YPb2NbO6 (P4/mmm)

YPb2NbO6 was derived from LuPb2NbO6 (P4/mmm; itself made from PbZrO3 by substitution) by replacing Lu by Sc, then replacing Sc by Y.

How was it computed?
The geometry is from r2SCAN (VASP, 520 eV cutoff) under symmetry constraints. Single-point runs followed with the hybrid HSE06 (VASP). Values from PBEsol (Quantum ESPRESSO) follow a separate relaxation.

Computing times, on virtual CPUs of a shared server
Method | k-points | One run
r2SCAN (VASP) | 6×6×3 | not given
r2SCAN (GPAW) | 6×6×3 | 10 min on 8 CPUs
PBEsol (Quantum ESPRESSO) | 6×6×3 | not given
mBJ (VASP) | 6×6×3 | not given
HSE06 (VASP) | 3×3×2 | not given
One run is the wall time to compute the 10-atom cell from scratch, at fixed geometry with those k-points, plus any analysis of its bands, orbitals and charges, which differs between methods.

A machine-learned potential finds that this structure, once disturbed, distorts and gains at least 146 meV per atom. Spin-orbit coupling is left out of the properties listed below, though the crystal holds Pb.

What does the calculation predict?
Property | r2SCAN | HSE06 | PBEsol
Band gap (eV) | 1.50 | 2.48 | 1.05
Formation energy (eV/atom) | −2.383 | n/a | −2.193
Volume per atom (Å³) | 14.72 | n/a | 14.50

In r2SCAN the gap is direct; the valence edge is mainly O p; the conduction edge is mainly Nb d.

What is known of its stability?
At 0 K, the machine-learned potential SevenNet-l3i5 finds it unstable, with imaginary vibration at the zone centre (down to 309i cm⁻¹).

Where are the atoms?
data_YPb2NbO6
_symmetry_space_group_name_H-M 'P4/mmm'
_symmetry_Int_Tables_number 123
_cell_length_a 4.202
_cell_length_b 4.202
_cell_length_c 8.337
_cell_angle_alpha 90
_cell_angle_beta 90
_cell_angle_gamma 90
loop_
_atom_site_label
_atom_site_fract_x
_atom_site_fract_y
_atom_site_fract_z
O1 0 0 0.2299
O2 0 0.5 0
O3 0 0.5 0.5
Nb1 0 0 0
Y1 0 0 0.5
Pb1 0.5 0.5 0.2732

Y has 6 O at 2.10 to 2.25 Å; Nb has 6 O at 1.92 to 2.10 Å.